H3CdSBr3 (P1)

This crystal was modelled from H3CdSI3 (P1) by replacing I by Br.

Structure relaxed by rev-vdW-DF2 in the program VASP. Also run on that structure: the hybrid HSE06+D3(BJ) (VASP). Relaxed separately: the machine-learned potential PET-MAD-S 1.6+D3(BJ).

Computing times, on virtual CPUs of a shared Intel Xeon server
Method | k-points | One run
rev-vdW-DF2 (VASP) | 5×4×3 | 2.3 min on 1 CPU
B1WC (VASP) | 3×2×2 | 63 s on 2 CPUs
HSE06+D3(BJ) (VASP) | 3×2×2 | 84 s on 2 CPUs
PET-MAD-S 1.6+D3(BJ) | n/a | under 1 s on 1 CPU
One run is the wall time to compute the 8-atom cell from scratch, at fixed geometry with those k-points, plus any analysis of its bands, orbitals and charges, which differs between methods.

The formation energy's elemental references include the Br2 molecule and the S8 molecule.

The crystal is triclinic (P1). Its primitive cell in JSON:
{"lattice_angstrom": [[4.5206, 0.1005, 0.1719], [-0.2453, 6.1109, 0.8903], [-0.2781, -1.4651, 6.3984]], "species": ["H", "H", "H", "S", "Cd", "Br", "Br", "Br"], "fractional": [[0.2315, 0.6239, 0.627], [0.3776, 0.3936, 0.4231], [0.6613, 0.5763, 0.6178], [0.4436, 0.6113, 0.4706], [0.9651, 0.0108, 0.9883], [0.964, 0.1317, 0.3692], [0.4636, 0.0993, 0.7951], [0.9585, 0.5819, 0.8978]]}

At 0 K, PET-MAD-S 1.6+D3(BJ) finds a vibration that is very soft or unstable.

Property | rev-vdW-DF2 | HSE06+D3(BJ) | PET-MAD-S 1.6+D3(BJ)
Band gap (eV) | 2.30 | 3.61 | n/a
Formation energy (eV/atom) | −0.553 | n/a | −0.608
Volume per atom (Å³) | 22.89 | n/a | 22.72
Bulk modulus (GPa) | n/a | n/a | 13

In rev-vdW-DF2 the gap is direct; the valence edge is mainly Br p. Local-orbital LDA in the program SIESTA disagrees on the volume per atom, giving 20.70 Å³. r2SCAN+D3(BJ) in the program VASP has no result, as its relaxation didn't settle in 14 steps.